Computed properties of Na2LaYTe2S2 (P2/m)

Na2LaYTe2S2 was built from Na2LaYSe4 (P2/m) by replacing Se by S, then replacing 50% of the S by Te in an ordered pattern.

How was it computed?
The geometry is from PBEsol (VASP, 450 eV cutoff) under symmetry constraints. Single-point runs followed with the hybrid HSE06 (VASP). Values from the machine-learned potential PET-OMat-S and r2SCAN (VASP) follow a separate relaxation.

Computing times, on virtual CPUs of a shared AMD EPYC server
Method | k-points | One run
PBEsol (VASP) | 4×6×4 | 3.7 min on 1 CPU
r2SCAN (VASP) | 4×6×4 | 2.7 min on 4 CPUs
B1WC (VASP) | 2×3×2 | 2.4 min on 6 CPUs
HSE06 (VASP) | 2×3×2 | 3.2 min on 6 CPUs
PET-OMat-S | n/a | under 1 s on 1 CPU
One run is the wall time to compute the 8-atom cell from scratch, at fixed geometry with those k-points, plus any analysis of its bands, orbitals and charges, which differs between methods.

A machine-learned potential finds that this structure, once disturbed, distorts and gains at least 19 meV per atom. Spin-orbit coupling is left out of the properties listed below, though the crystal holds Te. The formation energy's elemental references include the S8 molecule.

What does the calculation predict?
Property | PBEsol | HSE06 | PET-OMat-S | r2SCAN
Band gap (eV) | 1.36 | 2.12 | n/a | 1.84
Formation energy (eV/atom) | −1.525 | n/a | −1.549 | −1.810
Volume per atom (Å³) | 28.55 | n/a | 29.86 | 29.43
Bulk modulus (GPa) | 34 | n/a | 31 | n/a
Shear modulus (GPa) | 21 | n/a | 19 | n/a
Debye temperature from elasticity (K) | 240 | n/a | 231 | n/a

In PBEsol the gap is nearly direct; the valence edge is mainly Te p; the conduction edge is mainly La d.

What is known of its stability?
At 0 K, PBEsol finds it unstable, with imaginary vibration at the zone centre (down to 59i cm⁻¹).

Where are the atoms?
Monoclinic, P2/m (No. 10), with a = 7.394 Å, b = 4.254 Å, c = 7.594 Å, β = 107.0°
Na 1a (0, 0, 0), 1e (1/2, 1/2, 0)
Te 2m (0.743, 0, 0.238)
S 2n (0.281, 1/2, 0.310)
Y 1g (1/2, 0, 1/2)
La 1f (0, 1/2, 1/2)

La has 2 S at 2.86 and 4 Te at 3.14 Å; Y has 4 S at 2.80 and 2 Te at 3.04 Å.